Computed properties of Cd2Zn8Te3S3Se4 (Pm)

This crystal was built from CdZn4S3Se2 (R3m; itself made from ZnS by substitution) by replacing 50% of the S by Te in an ordered pattern.

Method
VASP relaxed the cell in LDA, with PBE PAW potentials (S, Zn, Se, Cd, Te), a 450 eV cutoff, Gaussian smearing of 0.02 eV. That geometry also served for the hybrid HSE06@PBE (GPAW).

Computing times, on virtual CPUs of a shared server
Method | k-points | One run
LDA (VASP) | 5×3×1 | not given
r2SCAN (VASP) | 5×3×1 | not given
HSE06@PBE (GPAW) | 3×2×1 | 3.5 min on 6 CPUs
One run is the wall time to compute the 20-atom cell from scratch, at fixed geometry with those k-points, plus any analysis of its bands, orbitals and charges, which differs between methods.

Spin-orbit coupling is left out of the properties listed below, though the crystal holds Te. The formation energy's elemental references include the S8 molecule.

Structure
The crystal is monoclinic (Pm). Its primitive cell in fractional coordinates:
a, b, c = 4.038, 6.948, 16.753 Å; α, β, γ = 97.94°, 90°, 90°
S 0 0.918 0.7699
S 0 0.5296 0.537
S 0 0.7756 0.3387
Te 0.5 0.42 0.7544
Te 0.5 0.9975 0.5375
Te 0.5 0.2826 0.3453
Zn 0.5 0.7859 0.8119
Zn 0 0.2508 0.8102
Zn 0 0.4929 0.3984
Zn 0.5 0.9315 0.3819
Zn 0 0.7286 0.1988
Zn 0.5 0.2331 0.1906
Zn 0.5 0.5031 0.0013
Zn 0 0.0018 0.0046
Se 0.5 0.8237 0.9572
Se 0 0.3185 0.9567
Se 0.5 0.5533 0.1476
Se 0 0.0466 0.1495
Cd 0 0.8583 0.6208
Cd 0.5 0.3819 0.5878

Properties
Property | LDA | HSE06@PBE
Band gap (eV) | 0.54 | 1.58
Formation energy (eV/atom) | −0.579 | n/a
Volume per atom (Å³) | 23.27 | n/a

In LDA the gap is direct in this ordered cell; the valence edge is mainly Te p. The machine-learned potential PET-OMat-S disagrees on the volume per atom, giving 25.39 Å³.

Stability
At 0 K, the machine-learned potential PET-OMat-S finds no imaginary vibration in a supercell of 40 atoms. Its LDA energy of mixing from CdZn4S3Se2 and CdZn4Te3Se2 in the Cm structure is +8 meV/atom.